Hg2Cd3S2Se3 (R3m)

This crystal was derived from Hg2Zn3S2Se3 (R3m; itself made from ZnSe by substitution) by replacing Zn by Cd.

The geometry is from PBEsol (VASP, 450 eV cutoff) under symmetry constraints. Single-point runs followed with the hybrid HSEsol (VASP) and r2SCAN (VASP). Values from the machine-learned potential PET-OMat-S follow a separate relaxation.

Computing times, on virtual CPUs of a shared server
Method | k-points | One run
PBEsol (VASP) | 7×7×2 | 3.1 min on 1 CPU
r2SCAN (VASP) | 7×7×2 | 11 min on 8 CPUs
HSEsol (VASP) | 4×4×1 | 3.4 min on 8 CPUs
PET-OMat-S | n/a | under 1 s on 1 CPU
One run is the wall time to compute the 10-atom cell from scratch, at fixed geometry with those k-points, plus any analysis of its bands, orbitals and charges, which differs between methods.

Spin-orbit coupling is left out of the properties listed below, though the crystal holds Hg. The formation energy's elemental references include the S8 molecule.

data_Hg2Cd3S2Se3
_symmetry_space_group_name_H-M 'R3m'
_symmetry_Int_Tables_number 160
_cell_length_a 4.248
_cell_length_b 4.248
_cell_length_c 52.091
_cell_angle_alpha 90
_cell_angle_beta 90
_cell_angle_gamma 120
loop_
_atom_site_label
_atom_site_fract_x
_atom_site_fract_y
_atom_site_fract_z
S1 0 0 0.3499
S2 0 0 0.1492
Cd1 0 0 0.0023
Cd2 0 0 0.3985
Cd3 0 0 0.6004
Se1 0 0 0.7496
Se2 0 0 0.5499
Se3 0 0 0.9515
Hg1 0 0 0.8008
Hg2 0 0 0.1979

Band gap (eV): PBEsol gives 0.00, HSEsol gives 0.63, r2SCAN gives 0.21
Formation energy (eV/atom): PBEsol gives −0.414, PET-OMat-S gives −0.434
Volume per atom (Å³): PBEsol gives 27.13, PET-OMat-S gives 28.71
Bulk modulus (GPa): PET-OMat-S gives 46

It has no band gap in PBEsol.

At 0 K, PET-OMat-S finds no imaginary vibration in a supercell of 40 atoms.